Crystal record: PbZn5S4Te2 (R3)

This crystal was modelled from HgZn5S4Te2 (R3; itself made from ZnS by substitution) by replacing Hg by Mg, then replacing Mg by Pb.

The geometry is from HSE06 (VASP, 450 eV cutoff) under symmetry constraints. Values from r2SCAN (VASP) and the machine-learned potential SevenNet-l3i5 follow a separate relaxation.

Computing times, on virtual CPUs of a shared Intel Xeon server
Method | k-points | One run
HSE06 (VASP) | 2×2×2 | not given
r2SCAN (VASP) | 4×4×4 | not given
SCAN (GPAW) | 4×4×4 | 30 min on 6 CPUs
TASK (VASP) | 4×4×4 | not given
r2SCAN0 (VASP) | 2×2×2 | not given
G0W0@r2SCAN (VASP) | 3×3×3 | not given
evGW0@r2SCAN (VASP) | 2×2×2 | not given
SevenNet-l3i5 | n/a | under 1 s on 1 CPU
One run is the wall time to compute the 12-atom cell from scratch, at fixed geometry with those k-points, plus any analysis of its bands, orbitals and charges, which differs between methods. Semilocal runs correct the energies, forces and stresses of HSE06 (VASP) for a coarse k-mesh, and a single run's time leaves them out.

Spin-orbit coupling is left out of the properties listed below, though the crystal holds Pb and Te. The formation energy's elemental references include the S8 molecule. Optical values are for the mean permittivity over polarisations, from direct transitions, broadened by 0.1 eV or more, and lack excitons, local fields and phonons. They have a k-mesh of their own (6×6×6), which can leave them a few per cent off. For HSE06 they come from its own bands, often on a coarser mesh. The onset of absorption is not the band gap. In tests on known crystals, it was typically 23% too low in PBEsol and 8% too low in r2SCAN, but 9% too high with the hybrid HSE06. The HSE06 k-mesh is coarse, which can put its gap about 0.1 eV off.

The crystal is trigonal, R3 (No. 146, hexagonal axes), with a = 7.203 Å, c = 19.996 Å. Its sites are S 9b (0.6116, 0.0000, 0.2108), 3a (0, 0, 0.0348); Zn 9b (0.6545, 0.0211, 0.3273), 3a (0, 0, 0.8407), 3a (0, 0, 0.5051); Te 3a (0, 0, 0.7097), 3a (0, 0, 0.3683); Pb 3a (0, 0, 0.1771).

At 0 K, SevenNet-l3i5 finds no imaginary vibration at the zone centre.

Property | Method and value
Band gap (eV) | HSE06 gives 2.97, r2SCAN gives 2.48
Formation energy (eV/atom) | HSE06 gives −0.712, r2SCAN gives −0.735, SevenNet-l3i5 gives −0.607
Volume per atom (Å³) | HSE06 gives 24.96, r2SCAN gives 24.58, SevenNet-l3i5 gives 25.44
Onset of strong absorption (10 per μm), in eV | HSE06 gives 3.46, r2SCAN gives 3.01

In HSE06 the gap is nearly direct. The self-consistent evGW0@r2SCAN in the program VASP gives a band gap of 3.10 eV. r2SCAN0 typically makes a semiconductor's gap 0.7 eV too wide. The hybrid r2SCAN0 in the program VASP disagrees on the band gap, giving 3.90 eV.